Relaxed structures: Na2ScCrSe4

In Na2ScCrSe4, one Cr atom in 4 was replaced by Co or Cd. All runs used one cell of 32 atoms, in which the atoms and the lattice relaxed.

Co substituting for Cr in Na2ScCrSe4 (P2/m), 1 in 4, spin-polarized, relaxed in r2SCAN:
{"group": "C2/m", "cell": {"a": 13.204, "b": 15.431, "c": 8.14, "beta": 122.57}, "sites": [["Co", "2c", 0, 0, 0.5], ["Cr", "2d", 0, 0.5, 0.5], ["Cr", "4h", 0, 0.2497, 0.5], ["Na", "2a", 0, 0, 0], ["Na", "2b", 0, 0.5, 0], ["Na", "4g", 0, 0.2511, 0], ["Na", "8j", 0.2498, 0.1251, 0.0005], ["Sc", "8j", 0.2471, 0.1259, 0.4957], ["Se", "4i", 0.224, 0, 0.7068], ["Se", "4i", 0.234, 0.5, 0.717], ["Se", "8j", 0.007, 0.1279, 0.2896], ["Se", "8j", 0.0091, 0.3762, 0.2923], ["Se", "8j", 0.233, 0.2497, 0.7164]]}

Co substituting for Cr in Na2ScCrSe4 (P2/m), 1 in 4, spin-polarized, relaxed in PBEsol:
{"group": "C2/m", "cell": {"a": 13.002, "b": 15.121, "c": 8.098, "beta": 122.07}, "sites": [["Co", "2c", 0, 0, 0.5], ["Cr", "2d", 0, 0.5, 0.5], ["Cr", "4h", 0, 0.2487, 0.5], ["Na", "2a", 0, 0, 0], ["Na", "2b", 0, 0.5, 0], ["Na", "4g", 0, 0.248, 0], ["Na", "8j", 0.25, 0.3753, 0.0007], ["Sc", "8j", 0.2497, 0.1246, 0.501], ["Se", "4i", 0.2228, 0, 0.7077], ["Se", "4i", 0.2317, 0.5, 0.7146], ["Se", "8j", 0.007, 0.12, 0.3033], ["Se", "8j", 0.0075, 0.3748, 0.2933], ["Se", "8j", 0.2329, 0.2505, 0.7162]]}

Cd substituting for Cr in Na2ScCrSe4 (P2/m), 1 in 4, spin-polarized, relaxed in r2SCAN:
{"group": "C2/m", "cell": {"a": 13.307, "b": 15.47, "c": 8.202, "beta": 122.35}, "sites": [["Cd", "2c", 0, 0, 0.5], ["Cr", "2d", 0, 0.5, 0.5], ["Cr", "4h", 0, 0.2512, 0.5], ["Na", "2a", 0, 0, 0], ["Na", "2b", 0, 0.5, 0], ["Na", "4g", 0, 0.256, 0], ["Na", "8j", 0.2474, 0.1246, 0.9969], ["Sc", "8j", 0.2495, 0.1252, 0.4995], ["Se", "4i", 0.2325, 0.5, 0.7154], ["Se", "4i", 0.2486, 0.5, 0.271], ["Se", "8j", 0.0077, 0.3755, 0.2957], ["Se", "8j", 0.0109, 0.1349, 0.2804], ["Se", "8j", 0.2307, 0.2498, 0.7134]]}

Cd substituting for Cr in Na2ScCrSe4 (P2/m), 1 in 4, spin-polarized, relaxed in PBEsol:
{"group": "C2/m", "cell": {"a": 13.097, "b": 15.284, "c": 8.157, "beta": 121.81}, "sites": [["Cd", "2c", 0, 0, 0.5], ["Cr", "2d", 0, 0.5, 0.5], ["Cr", "4h", 0, 0.251, 0.5], ["Na", "2a", 0, 0, 0], ["Na", "2b", 0, 0.5, 0], ["Na", "4g", 0, 0.2574, 0], ["Na", "8j", 0.2467, 0.1246, 0.9969], ["Sc", "8j", 0.2493, 0.3747, 0.5], ["Se", "4i", 0.2304, 0.5, 0.7132], ["Se", "4i", 0.2486, 0.5, 0.2709], ["Se", "8j", 0.0068, 0.3754, 0.299], ["Se", "8j", 0.0115, 0.1361, 0.2825], ["Se", "8j", 0.2288, 0.2494, 0.7117]]}
